Trigonal Sr3CaPt6Zn2 from first principles

Sr3CaPt6Zn2 was derived from Ca2Pt3Zn (R-3m) by replacing 75% of the Ca by Sr in an ordered pattern.

Method
The DFT code relaxed the cell in r2SCAN, with the DFT code's soft PAW datasets, plane waves to 500 eV, Gaussian smearing of 0.1 eV. A copy was also relaxed with PBEsol and the machine-learned potential PET-MAD-S 1.6.

Computing times, on virtual CPUs of a shared AMD EPYC server
Method | k-points | One run
r2SCAN | 7×7×7 | 2.9 min on 1 CPU
PBEsol | 7×7×7 | 2.1 min on 1 CPU
PET-MAD-S 1.6 | n/a | under 1 s on 1 CPU
One run is the wall time to compute the 12-atom cell from scratch, at fixed geometry with those k-points, plus any analysis of its bands, orbitals and charges, which differs between methods.

The density of states is a broadened average over interpolated bands, and can be 20% or more from the value at the Fermi level itself.

Structure
Trigonal, R3m (No. 160, hexagonal axes), with a = 5.658 Å, c = 25.294 Å
Sr 3a (0, 0, 0.8126), 3a (0, 0, 0.6872), 3a (0, 0, 0.1884)
Ca 3a (0, 0, 0.3134)
Zn 3a (0, 0, 0.9996), 3a (0, 0, 0.5000)
Pt 9b (0.0008, 0.5004, 0.2509), 9b (0.1675, 0.3350, 0.0820)

Properties
Property | r2SCAN | PBEsol | PET-MAD-S 1.6
Formation energy (eV/atom) | −0.891 | −0.802 | −0.910
Volume per atom (Å³) | 19.48 | 19.00 | 19.58
Bulk modulus (GPa) | n/a | 115 | 107
Density of states within 0.4 eV of E_F (states/eV per atom) | 0.33 | 0.35 | n/a
Shear modulus (GPa) | n/a | 49 | 49
Debye temperature from elasticity (K) | n/a | 255 | 257

It has no band gap in r2SCAN.

Stability
At 0 K, r2SCAN finds no imaginary vibration at the zone centre. Its r2SCAN energy of mixing from Ca2Pt3Zn and Sr2Pt3Zn in the R-3m structure is +5 meV/atom.